Relaxed structures: VReSe4

In VReSe4 at 4 GPa, every Se atom was replaced by S or Te. Each began in the structure of VReSe4, and the atoms and the lattice relaxed at 4 GPa within its symmetry.

VReS4 (Cm), at 4 GPa, relaxed in r2SCAN+D3(BJ):
{"group": "Cm", "cell": {"a": 12.106, "b": 3.129, "c": 5.579, "beta": 114.95}, "sites": [["Re", "2a", 0.0127, 0.5, 0.4001], ["S", "2a", 0.1184, 0.5, 0.8798], ["S", "2a", 0.1567, 0, 0.4024], ["S", "2a", 0.3573, 0, 0.9722], ["S", "2a", 0.3914, 0.5, 0.512], ["V", "2a", 0.4989, 0.5, 0.9899]]}

VReS4 (Cm), at 4 GPa, relaxed in rVV10:
{"group": "Cm", "cell": {"a": 12.304, "b": 3.17, "c": 5.662, "beta": 115.05}, "sites": [["Re", "2a", 0.0128, 0.5, 0.4008], ["S", "2a", 0.1189, 0.5, 0.8809], ["S", "2a", 0.1567, 0, 0.402], ["S", "2a", 0.3574, 0, 0.972], ["S", "2a", 0.3909, 0.5, 0.5113], ["V", "2a", 0.4988, 0.5, 0.9893]]}

VReTe4 (Cm), at 4 GPa, relaxed in r2SCAN+D3(BJ):
{"group": "Cm", "cell": {"a": 13.468, "b": 3.414, "c": 6.141, "beta": 102.83}, "sites": [["Re", "2a", 0.4881, 0, 0.6232], ["Te", "2a", 0.1012, 0, 0.4278], ["Te", "2a", 0.1459, 0.5, 0.9686], ["Te", "2a", 0.3412, 0.5, 0.6536], ["Te", "2a", 0.388, 0, 0.1815], ["V", "2a", 0.0002, 0, 0.9889]]}

VReTe4 (Cm), at 4 GPa, relaxed in rVV10:
{"group": "Cm", "cell": {"a": 13.667, "b": 3.477, "c": 6.225, "beta": 103.22}, "sites": [["Re", "2a", 0.0124, 0.5, 0.3754], ["Te", "2a", 0.1122, 0.5, 0.8218], ["Te", "2a", 0.1601, 0, 0.3491], ["Te", "2a", 0.353, 0, 0.0283], ["Te", "2a", 0.3984, 0.5, 0.5697], ["V", "2a", 0.4994, 0.5, 0.0121]]}
